Relaxed structures: VB2

In VB2, one B atom in 16 was replaced by C or P. All runs used one cell of 24 atoms, in which the atoms and the lattice relaxed.

C substituting for B in VB2 (P6/mmm), 1 in 16, relaxed in r2SCAN (VASP):
{"group": "P-6m2", "cell": {"a": 5.939, "c": 6.078}, "sites": [["B", "1b", 0, 0, 0.5], ["B", "1e", "2/3", "1/3", 0], ["B", "1f", "2/3", "1/3", 0.5], ["B", "3j", 0, 0.5, 0], ["B", "3j", 0.1625, 0.325, 0], ["B", "3k", 0, 0.5, 0.5], ["B", "3k", 0.1667, 0.3334, 0.5], ["C", "1a", 0, 0, 0], ["V", "2h", "1/3", "2/3", 0.2494], ["V", "6n", 0.3365, 0.1683, 0.2517]]}

C substituting for B in VB2 (P6/mmm), 1 in 16, relaxed in PBE (VASP):
{"group": "P-6m2", "cell": {"a": 5.955, "c": 6.105}, "sites": [["B", "1b", 0, 0, 0.5], ["B", "1e", "2/3", "1/3", 0], ["B", "1f", "2/3", "1/3", 0.5], ["B", "3j", 0.1625, 0.325, 0], ["B", "3j", 0.5, 0, 0], ["B", "3k", 0, 0.5, 0.5], ["B", "3k", 0.1667, 0.3335, 0.5], ["C", "1a", 0, 0, 0], ["V", "2h", "1/3", "2/3", 0.2494], ["V", "6n", 0.3355, 0.1678, 0.2513]]}

C substituting for B in VB2 (P6/mmm), 1 in 16, relaxed in LDA (GPAW):
{"group": "P-6m2", "cell": {"a": 5.881, "c": 5.98}, "sites": [["B", "1b", 0, 0, 0.5], ["B", "1e", "2/3", "1/3", 0], ["B", "1f", "2/3", "1/3", 0.5], ["B", "3j", 0.0001, 0.5001, 0], ["B", "3j", 0.1625, 0.3251, 0], ["B", "3k", 0, 0.5, 0.5], ["B", "3k", 0.1668, 0.3335, 0.5], ["C", "1a", 0, 0, 0], ["V", "2h", "1/3", "2/3", 0.2492], ["V", "6n", 0.3347, 0.1673, 0.2511]]}

C substituting for B in VB2 (P6/mmm), 1 in 16, relaxed in LAK (VASP):
{"group": "P-6m2", "cell": {"a": 5.956, "c": 6.141}, "sites": [["B", "1b", 0, 0, 0.5], ["B", "1e", "2/3", "1/3", 0], ["B", "1f", "2/3", "1/3", 0.5], ["B", "3j", 0.1627, 0.3254, 0], ["B", "3j", 0.5001, 0.0001, 0], ["B", "3k", 0.1666, 0.3332, 0.5], ["B", "3k", 0.5, 0.0001, 0.5], ["C", "1a", 0, 0, 0], ["V", "2h", "1/3", "2/3", 0.2496], ["V", "6n", 0.3365, 0.1682, 0.251]]}

P substituting for B in VB2 (P6/mmm), 1 in 16, relaxed in r2SCAN (VASP):
{"group": "P-6m2", "cell": {"a": 6.059, "c": 6.107}, "sites": [["B", "1b", 0, 0, 0.5], ["B", "1e", "2/3", "1/3", 0], ["B", "1f", "2/3", "1/3", 0.5], ["B", "3j", 0.1773, 0.3547, 0], ["B", "3j", 0.501, 0.0021, 0], ["B", "3k", 0.001, 0.5005, 0.5], ["B", "3k", 0.1664, 0.3327, 0.5], ["P", "1a", 0, 0, 0], ["V", "2h", "1/3", "2/3", 0.2547], ["V", "6n", 0.3427, 0.1714, 0.2554]]}

P substituting for B in VB2 (P6/mmm), 1 in 16, relaxed in PBE (VASP):
{"group": "P-6m2", "cell": {"a": 6.076, "c": 6.138}, "sites": [["B", "1b", 0, 0, 0.5], ["B", "1e", "2/3", "1/3", 0], ["B", "1f", "2/3", "1/3", 0.5], ["B", "3j", 0.1777, 0.3553, 0], ["B", "3j", 0.5012, 0.0023, 0], ["B", "3k", 0.0009, 0.5004, 0.5], ["B", "3k", 0.1664, 0.3327, 0.5], ["P", "1a", 0, 0, 0], ["V", "2h", "1/3", "2/3", 0.2554], ["V", "6n", 0.3431, 0.1716, 0.256]]}

P substituting for B in VB2 (P6/mmm), 1 in 16, relaxed in LDA (GPAW):
{"group": "P-6m2", "cell": {"a": 6.003, "c": 6.01}, "sites": [["B", "1b", 0, 0, 0.5], ["B", "1e", "2/3", "1/3", 0], ["B", "1f", "2/3", "1/3", 0.5], ["B", "3j", 0.1778, 0.3556, 0], ["B", "3j", 0.5012, 0.0024, 0], ["B", "3k", 0.0008, 0.5004, 0.5], ["B", "3k", 0.1664, 0.3328, 0.5], ["P", "1a", 0, 0, 0], ["V", "2h", "1/3", "2/3", 0.2553], ["V", "6n", 0.3429, 0.1715, 0.2556]]}

P substituting for B in VB2 (P6/mmm), 1 in 16, relaxed in LAK (VASP):
{"group": "P-6m2", "cell": {"a": 6.071, "c": 6.174}, "sites": [["B", "1b", 0, 0, 0.5], ["B", "1e", "2/3", "1/3", 0], ["B", "1f", "2/3", "1/3", 0.5], ["B", "3j", 0.1771, 0.3542, 0], ["B", "3j", 0.501, 0.002, 0], ["B", "3k", 0.001, 0.5005, 0.5], ["B", "3k", 0.1665, 0.3329, 0.5], ["P", "1a", 0, 0, 0], ["V", "2h", "1/3", "2/3", 0.2544], ["V", "6n", 0.3414, 0.1707, 0.2552]]}
